Relaxed structures: Sr2Ca4La

Films of Sr2Ca4La with (11-20) faces were cut to different thicknesses. Each has the bulk's composition, and bare surfaces. Indices refer to the conventional cell of the ordered crystal (P3m1). The in-plane lattice was held at the bulk's, and all atoms relaxed.

Sr2Ca4La (P3m1), relaxed in PBEsol:
{"group": "P3m1", "cell": {"a": 3.899, "c": 22.515}, "sites": [["Ca", "1b", "1/3", "2/3", 0.1485], ["Ca", "1b", "1/3", "2/3", 0.4431], ["Ca", "1c", "2/3", "1/3", 0.5823], ["Ca", "1c", "2/3", "1/3", 0.8526], ["La", "1a", 0, 0, 0.7173], ["Sr", "1a", 0, 0, 0.001], ["Sr", "1a", 0, 0, 0.296]]}

The (11-20) surface of Sr2Ca4La (P3m1), 3.9 Å film, relaxed in r2SCAN:
14
Lattice="23.2538 0 0 0 6.9129 0 0 0 14.9496" pbc="T T F"
Sr 0.066 3.28 6.224
Sr 16.437 4.312 6.243
Ca 9.531 5.804 6.415
Ca 3.459 6.379 6.362
Ca 19.895 0.334 6.518
Ca 12.96 1.455 6.565
La 6.466 2.63 6.592
Ca 19.895 3.791 8.432
Ca 12.96 4.912 8.385
La 6.466 6.087 8.358
Ca 9.531 2.347 8.535
Ca 3.459 2.923 8.588
Sr 16.437 0.856 8.706
Sr 0.066 6.737 8.725

The (11-20) surface of Sr2Ca4La (P3m1), 3.9 Å film, relaxed in PBEsol:
14
Lattice="22.515 0 0 0 6.7538 0 0 0 14.9496" pbc="T T F"
Sr 0.091 3.186 6.234
Sr 15.906 4.226 6.257
Ca 3.377 6.221 6.339
Ca 9.201 5.649 6.386
Ca 19.27 0.338 6.513
Ca 12.522 1.455 6.548
La 6.263 2.563 6.598
Ca 19.27 3.715 8.437
Ca 12.522 4.832 8.402
La 6.263 5.94 8.352
Ca 9.201 2.272 8.564
Ca 3.377 2.844 8.61
Sr 15.906 0.849 8.693
Sr 0.091 6.563 8.716

The (11-20) surface of Sr2Ca4La (P3m1), 5.8 Å film, relaxed in r2SCAN:
21
Lattice="23.2538 0 0 0 6.9129 0 0 0 16.8992" pbc="T T F"
Sr 16.525 4.229 6.144
Sr 22.966 3.915 6.192
Ca 19.804 0.539 6.474
Ca 12.958 1.239 6.528
Ca 9.898 4.89 6.571
Ca 3.523 6.728 6.552
La 6.395 2.681 7.022
Sr 23.227 0.418 8.45
Sr 16.393 0.794 8.45
Ca 9.672 1.508 8.45
Ca 3.079 3.378 8.45
Ca 19.74 4.003 8.45
Ca 13.246 4.65 8.45
La 6.71 5.936 8.45
La 6.395 2.681 9.877
Ca 9.898 4.89 10.328
Ca 3.523 6.728 10.347
Ca 19.804 0.539 10.425
Ca 12.958 1.239 10.371
Sr 22.966 3.915 10.707
Sr 16.525 4.229 10.755

The (11-20) surface of Sr2Ca4La (P3m1), 5.8 Å film, relaxed in PBEsol:
21
Lattice="22.515 0 0 0 6.7538 0 0 0 16.8992" pbc="T T F"
Sr 22.236 3.799 6.213
Sr 15.999 4.12 6.174
Ca 19.18 0.522 6.495
Ca 12.557 1.219 6.548
Ca 9.546 4.78 6.598
Ca 3.432 6.59 6.568
La 6.197 2.627 7.059
Sr 22.493 0.384 8.45
Sr 15.881 0.762 8.45
Ca 9.375 1.465 8.45
Ca 2.974 3.313 8.45
Ca 19.117 3.904 8.45
Ca 12.811 4.559 8.45
La 6.488 5.835 8.45
La 6.197 2.627 9.84
Ca 9.546 4.78 10.301
Ca 3.432 6.59 10.331
Ca 19.18 0.522 10.405
Ca 12.557 1.219 10.351
Sr 22.236 3.799 10.686
Sr 15.999 4.12 10.725

The (11-20) surface of Sr2Ca4La (P3m1), 7.8 Å film, relaxed in r2SCAN:
28
Lattice="23.2538 0 0 0 6.9129 0 0 0 18.8488" pbc="T T F"
Sr 22.984 3.316 6.067
Sr 16.449 4.066 6.129
Ca 19.842 0.169 6.455
Ca 12.889 1.271 6.522
La 6.66 2.519 6.493
Ca 4.395 5.963 6.673
Ca 8.841 5.997 6.729
Ca 3.288 2.609 8.276
Sr 16.37 0.621 8.419
Ca 12.994 4.801 8.393
Sr 0.089 6.699 8.35
Ca 9.816 2.503 8.477
Ca 19.816 3.652 8.462
La 6.45 0.749 9.11
La 6.45 4.206 9.738
Ca 19.816 0.195 10.387
Sr 16.37 4.077 10.43
Ca 9.816 5.959 10.372
Ca 12.994 1.345 10.456
Sr 0.089 3.243 10.498
Ca 3.288 6.065 10.572
Ca 8.841 2.54 12.12
Ca 4.395 2.507 12.176
Ca 12.889 4.728 12.327
Ca 19.842 3.625 12.394
La 6.66 5.975 12.356
Sr 16.449 0.61 12.72
Sr 22.984 6.772 12.782

The (11-20) surface of Sr2Ca4La (P3m1), 7.8 Å film, relaxed in PBEsol:
28
Lattice="22.515 0 0 0 6.7538 0 0 0 18.8488" pbc="T T F"
Sr 22.266 3.242 6.125
Sr 15.936 3.967 6.184
Ca 19.2 0.185 6.485
Ca 12.448 1.251 6.547
La 6.473 2.433 6.543
Ca 4.3 5.809 6.722
Ca 8.529 5.847 6.768
Ca 3.189 2.532 8.299
Sr 15.851 0.607 8.44
Ca 12.589 4.706 8.422
Sr 0.068 6.548 8.383
Ca 9.496 2.456 8.523
Ca 19.188 3.585 8.489
La 6.24 0.732 9.177
La 6.24 4.109 9.672
Ca 9.496 5.833 10.326
Ca 19.188 0.208 10.359
Ca 12.589 1.329 10.426
Sr 15.851 3.984 10.408
Sr 0.068 3.171 10.466
Ca 3.189 5.909 10.55
Ca 4.3 2.432 12.127
Ca 8.529 2.47 12.081
Ca 12.448 4.627 12.302
La 6.473 5.81 12.306
Ca 19.2 3.562 12.364
Sr 15.936 0.59 12.664
Sr 22.266 6.619 12.724

The (11-20) surface of Sr2Ca4La (P3m1), 9.7 Å film, relaxed in r2SCAN:
35
Lattice="23.2538 0 0 0 6.9129 0 0 0 20.7984" pbc="T T F"
Sr 23.078 3.25 6.004
Sr 16.36 4.172 6.017
Ca 19.89 0.073 6.345
Ca 3.512 6.071 6.404
Ca 13.021 1.37 6.454
Ca 9.714 5.85 6.515
La 6.53 3.647 7.138
Sr 16.466 0.676 8.291
Ca 19.726 3.575 8.325
Sr 0.038 6.66 8.292
Ca 3.221 2.517 8.396
Ca 12.996 4.838 8.405
La 6.571 0.204 8.478
Ca 9.798 2.333 8.451
Ca 19.867 0.092 10.399
Ca 13.043 1.335 10.399
La 6.521 3.153 10.399
Sr 23.056 3.229 10.399
Sr 16.367 4.135 10.399
Ca 9.604 5.75 10.399
Ca 3.538 5.892 10.399
La 6.571 0.204 12.32
Ca 9.798 2.333 12.347
Ca 3.221 2.517 12.403
Ca 12.996 4.838 12.393
Sr 16.466 0.676 12.508
Ca 19.726 3.575 12.473
Sr 0.038 6.66 12.506
La 6.53 3.647 13.66
Ca 13.021 1.37 14.344
Ca 9.714 5.85 14.283
Ca 3.512 6.071 14.394
Ca 19.89 0.073 14.453
Sr 23.078 3.25 14.795
Sr 16.36 4.172 14.781

The (11-20) surface of Sr2Ca4La (P3m1), 9.7 Å film, relaxed in PBEsol:
35
Lattice="22.515 0 0 0 6.7538 0 0 0 20.7984" pbc="T T F"
Sr 22.362 3.195 6.077
Sr 15.862 4.07 6.099
Ca 19.248 0.116 6.388
Ca 12.594 1.329 6.503
Ca 3.496 5.959 6.462
Ca 9.308 5.712 6.561
La 6.308 3.475 7.167
Sr 15.942 0.663 8.34
Sr 0.034 6.518 8.331
Ca 3.118 2.451 8.449
Ca 19.117 3.527 8.364
Ca 12.579 4.731 8.429
Ca 9.472 2.254 8.5
La 6.365 0.168 8.586
Ca 19.235 0.126 10.399
Ca 12.638 1.318 10.399
La 6.293 3.107 10.399
Sr 22.338 3.159 10.399
Sr 15.856 4.043 10.399
Ca 9.331 5.592 10.399
Ca 3.388 5.755 10.399
La 6.365 0.168 12.213
Ca 9.472 2.254 12.298
Ca 3.118 2.451 12.349
Ca 19.117 3.527 12.435
Ca 12.579 4.731 12.369
Sr 15.942 0.663 12.459
Sr 0.034 6.518 12.468
La 6.308 3.475 13.631
Ca 9.308 5.712 14.237
Ca 12.594 1.329 14.295
Ca 3.496 5.959 14.336
Ca 19.248 0.116 14.411
Sr 22.362 3.195 14.722
Sr 15.862 4.07 14.699
